Relaxed structures: VCo5

Films of VCo5 were cut with (010) or (100) faces. Each has the bulk's composition, and bare surfaces. The in-plane lattice was held at the bulk's, and all atoms relaxed.

The (010) surface of VCo5 (Cmmm), 10.5 Å film, spin-polarized, relaxed in PBEsol (Quantum ESPRESSO) (doubtful):
12
Lattice="3.4681 0 0 0 3.4688 0 0 0 21.7769" pbc="T T F"
Co 0 0 6.569
Co 1.734 1.734 6.57
V 0 1.734 8.233
Co 1.734 0 8.258
Co 0 0 10.042
Co 1.734 1.734 10.052
Co 1.734 0 11.725
Co 0 1.734 11.735
V 0 0 13.544
Co 1.734 1.734 13.519
Co 1.734 0 15.207
Co 0 1.734 15.208

The (100) surface of VCo5 (Cmmm), 8.7 Å film, spin-polarized, relaxed in PBEsol (Quantum ESPRESSO) (doubtful):
30
Lattice="10.4882 0 0 0 3.4681 0 0 0 19.9246" pbc="T T F"
Co 1.772 0 6.531
V 5.244 0 6.502
Co 8.716 0 6.531
Co 0 1.734 6.537
Co 3.467 1.734 6.568
Co 7.022 1.734 6.568
V 0 0 8.231
Co 3.499 0 8.204
Co 6.989 0 8.204
Co 1.782 1.734 8.233
Co 5.244 1.734 8.176
Co 8.707 1.734 8.233
Co 1.763 0 9.962
V 5.244 0 9.962
Co 8.725 0 9.962
Co 0 1.734 9.962
Co 3.484 1.734 9.962
Co 7.004 1.734 9.962
V 0 0 11.694
Co 3.499 0 11.72
Co 6.989 0 11.72
Co 1.782 1.734 11.691
Co 5.244 1.734 11.748
Co 8.707 1.734 11.691
Co 1.772 0 13.394
V 5.244 0 13.423
Co 8.716 0 13.394
Co 0 1.734 13.388
Co 3.467 1.734 13.356
Co 7.022 1.734 13.356
